Relaxed structures: CoNiGe2

In CoNiGe2, every Co atom was replaced by Ru, Pd, Ir or Pt. Each began in the structure of CoNiGe2, and the atoms and the lattice relaxed within its symmetry.

NiRuGe2 (P21/m), relaxed in r2SCAN:
{"group": "P2_1/m", "cell": {"a": 5.026, "b": 3.077, "c": 7.09, "beta": 90.96}, "sites": [["Ge", "2e", 0.3305, 0.25, 0.124], ["Ge", "2e", 0.339, 0.25, 0.6161], ["Ni", "2e", 0.1668, 0.75, 0.3878], ["Ru", "2e", 0.1662, 0.75, 0.86]]}

NiRuGe2 (P21/m), relaxed in PBEsol:
{"group": "P2_1/m", "cell": {"a": 5.02, "b": 3.04, "c": 7.082, "beta": 90.8}, "sites": [["Ge", "2e", 0.3319, 0.25, 0.1259], ["Ge", "2e", 0.3383, 0.25, 0.6159], ["Ni", "2e", 0.1637, 0.75, 0.386], ["Ru", "2e", 0.1648, 0.75, 0.8622]]}

NiRuGe2 (P21/m), relaxed in HSE06:
{"group": "P2_1/m", "cell": {"a": 5.012, "b": 3.056, "c": 7.073, "beta": 90.73}, "sites": [["Ge", "2e", 0.3312, 0.25, 0.1234], ["Ge", "2e", 0.3379, 0.25, 0.6157], ["Ni", "2e", 0.1653, 0.75, 0.3877], ["Ru", "2e", 0.1662, 0.75, 0.8614]]}

NiPdGe2 (P21/m), relaxed in r2SCAN:
{"group": "P2_1/m", "cell": {"a": 4.968, "b": 3.365, "c": 6.886, "beta": 90.07}, "sites": [["Ge", "2e", 0.3299, 0.25, 0.6105], ["Ge", "2e", 0.3358, 0.25, 0.141], ["Ni", "2e", 0.1647, 0.75, 0.3813], ["Pd", "2e", 0.1587, 0.75, 0.8689]]}

NiPdGe2 (P21/m), relaxed in PBEsol:
{"group": "P2_1/m", "cell": {"a": 5.003, "b": 3.296, "c": 6.841, "beta": 90.07}, "sites": [["Ge", "2e", 0.33, 0.25, 0.6106], ["Ge", "2e", 0.3363, 0.25, 0.14], ["Ni", "2e", 0.1612, 0.75, 0.3812], ["Pd", "2e", 0.157, 0.75, 0.8687]]}

NiPdGe2 (P21/m), relaxed in HSE06:
{"group": "P2_1/m", "cell": {"a": 4.976, "b": 3.331, "c": 6.879, "beta": 90.14}, "sites": [["Ge", "2e", 0.3322, 0.25, 0.6107], ["Ge", "2e", 0.3383, 0.25, 0.1397], ["Ni", "2e", 0.1627, 0.75, 0.3819], ["Pd", "2e", 0.1551, 0.75, 0.8675]]}

NiIrGe2 (P21/m), relaxed in r2SCAN:
{"group": "P2_1/m", "cell": {"a": 4.925, "b": 3.437, "c": 6.703, "beta": 91.68}, "sites": [["Ge", "2e", 0.3258, 0.25, 0.1194], ["Ge", "2e", 0.3415, 0.25, 0.6186], ["Ir", "2e", 0.1661, 0.75, 0.8493], ["Ni", "2e", 0.1647, 0.75, 0.3988]]}

NiIrGe2 (P21/m), relaxed in PBEsol:
{"group": "P2_1/m", "cell": {"a": 4.945, "b": 3.404, "c": 6.629, "beta": 91.6}, "sites": [["Ge", "2e", 0.328, 0.25, 0.1225], ["Ge", "2e", 0.3418, 0.25, 0.6172], ["Ir", "2e", 0.1638, 0.75, 0.8505], ["Ni", "2e", 0.1634, 0.75, 0.396]]}

NiIrGe2 (P21/m), relaxed in HSE06:
{"group": "P2_1/m", "cell": {"a": 4.924, "b": 3.384, "c": 6.721, "beta": 91.57}, "sites": [["Ge", "2e", 0.3291, 0.25, 0.1213], ["Ge", "2e", 0.3396, 0.25, 0.6176], ["Ir", "2e", 0.1635, 0.75, 0.8523], ["Ni", "2e", 0.1651, 0.75, 0.3949]]}

NiPtGe2 (P21/m), relaxed in r2SCAN:
{"group": "P2_1/m", "cell": {"a": 4.943, "b": 3.451, "c": 6.846, "beta": 90.31}, "sites": [["Ge", "2e", 0.3288, 0.25, 0.138], ["Ge", "2e", 0.3318, 0.25, 0.6112], ["Ni", "2e", 0.1639, 0.75, 0.3805], ["Pt", "2e", 0.1685, 0.75, 0.8675]]}

NiPtGe2 (P21/m), relaxed in PBEsol:
{"group": "P2_1/m", "cell": {"a": 4.986, "b": 3.434, "c": 6.701, "beta": 90.29}, "sites": [["Ge", "2e", 0.3311, 0.25, 0.1386], ["Ge", "2e", 0.3316, 0.25, 0.6104], ["Ni", "2e", 0.1616, 0.75, 0.381], ["Pt", "2e", 0.1646, 0.75, 0.8672]]}

NiPtGe2 (P21/m), relaxed in HSE06:
{"group": "P2_1/m", "cell": {"a": 4.956, "b": 3.503, "c": 6.643, "beta": 90.42}, "sites": [["Ge", "2e", 0.3324, 0.25, 0.1379], ["Ge", "2e", 0.333, 0.25, 0.6107], ["Ni", "2e", 0.1625, 0.75, 0.381], ["Pt", "2e", 0.163, 0.75, 0.8666]]}

NiPtGe2 (P21/m), held on the lattice of CoNiGe2, relaxed in r2SCAN:
{"group": "P2_1/m", "cell": {"a": 4.793, "b": 3.216, "c": 6.594, "beta": 90.34}, "sites": [["Ge", "2e", 0.3359, 0.25, 0.1414], ["Ge", "2e", 0.3383, 0.25, 0.6085], ["Ni", "2e", 0.1566, 0.75, 0.3817], ["Pt", "2e", 0.1626, 0.75, 0.8672]]}

NiPtGe2 (P21/m), held on the lattice of CoNiGe2, relaxed in PBEsol:
{"group": "P2_1/m", "cell": {"a": 4.809, "b": 3.169, "c": 6.583, "beta": 90.33}, "sites": [["Ge", "2e", 0.3377, 0.25, 0.1413], ["Ge", "2e", 0.3382, 0.25, 0.6081], ["Ni", "2e", 0.1553, 0.75, 0.3812], ["Pt", "2e", 0.1605, 0.75, 0.8672]]}

NiPtGe2 (P21/m), held on the lattice of CoNiGe2, relaxed in HSE06:
{"group": "P2_1/m", "cell": {"a": 4.773, "b": 3.206, "c": 6.564, "beta": 90.26}, "sites": [["Ge", "2e", 0.339, 0.25, 0.1408], ["Ge", "2e", 0.3392, 0.25, 0.6086], ["Ni", "2e", 0.1557, 0.75, 0.3816], ["Pt", "2e", 0.1588, 0.75, 0.8668]]}
